Computed properties of RbLiTe (P4/nmm)

The starting structure is a calculated one, made by putting other elements into a structure from the Materials Project or the Crystallography Open Database and relaxing it with the learned potential PET-OMat.

How was it computed?
We optimised the atoms and lattice with plane-wave r2SCAN in VASP, keeping the symmetry. For comparison we relaxed it with PBEsol (VASP).

Computing times, on virtual CPUs of a shared AMD EPYC server
Method | k-points | One run
r2SCAN (VASP) | 5×5×3 | not given
PBEsol (VASP) | 5×5×3 | not given
r2SCAN+D3(BJ) (GPAW) | 5×5×3 | 76 s on 2 CPUs
Hartree-Fock (VASP) | 3×3×2 | not given
HSE06 (VASP) | 3×3×2 | not given
One run is the wall time to compute the 6-atom cell from scratch, at fixed geometry with those k-points, plus any analysis of its bands, orbitals and charges, which differs between methods.

Spin-orbit coupling is left out of the properties listed below, though the crystal holds Te. For the thermal conductivity, force constants were fitted to randomly displaced supercells, with k-meshes of their own, for the phonons' Boltzmann equation with three-phonon, four-phonon and isotope scattering. The crystal is perfect, ordered and at its 0 K volume, and conduction and scattering by electrons are left out. With r2SCAN or PBEsol, half of about 90 measured crystals came within a fifth and nine in ten within a factor of 2, not counting the softest and most anharmonic, for which no value is given. Heat that tunnels between modes is added, by Wigner's formula. Where no program gave Born charges under r2SCAN, PBEsol's were used, which in eleven tests changed a value by up to 4%. A random alloy can conduct several times less than an ordered one, and tens of times less if its masses differ widely. A learned potential lacks long-range dipole forces, and is typically 10 to 25% from DFT.

What does the calculation predict?
Method | Band gap (eV) | Formation energy (eV/atom) | Volume per atom (Å³) | Mean lattice thermal conductivity at 300 K (W/(m K))
r2SCAN | 2.88 | −1.268 | 32.57 | 2.04
PBEsol | 2.29 | −1.064 | 31.37 | 1.89

In r2SCAN the gap is nearly direct; the valence edge is mainly Te p; the conduction edge is mainly Te s and Rb s. Hartree-Fock typically makes a semiconductor's gap 5.9 eV too wide. Hartree-Fock in the program VASP disagrees on the band gap, giving 8.51 eV.

What is known of its stability?
At 0 K, PBEsol finds no imaginary vibration at the zone centre.

Where are the atoms?
The crystal is tetragonal (P4/nmm). Its primitive cell in JSON:
{"lattice_angstrom": [[4.9566, 0.0, 0.0], [0.0, 4.9566, 0.0], [0.0, 0.0, 7.9545]], "species": ["Li", "Li", "Rb", "Rb", "Te", "Te"], "fractional": [[0.0, 0.0, 0.0], [0.5, 0.5, 0.0], [0.5, 0.0, 0.3358], [0.0, 0.5, 0.6642], [0.5, 0.0, 0.8131], [0.0, 0.5, 0.1869]]}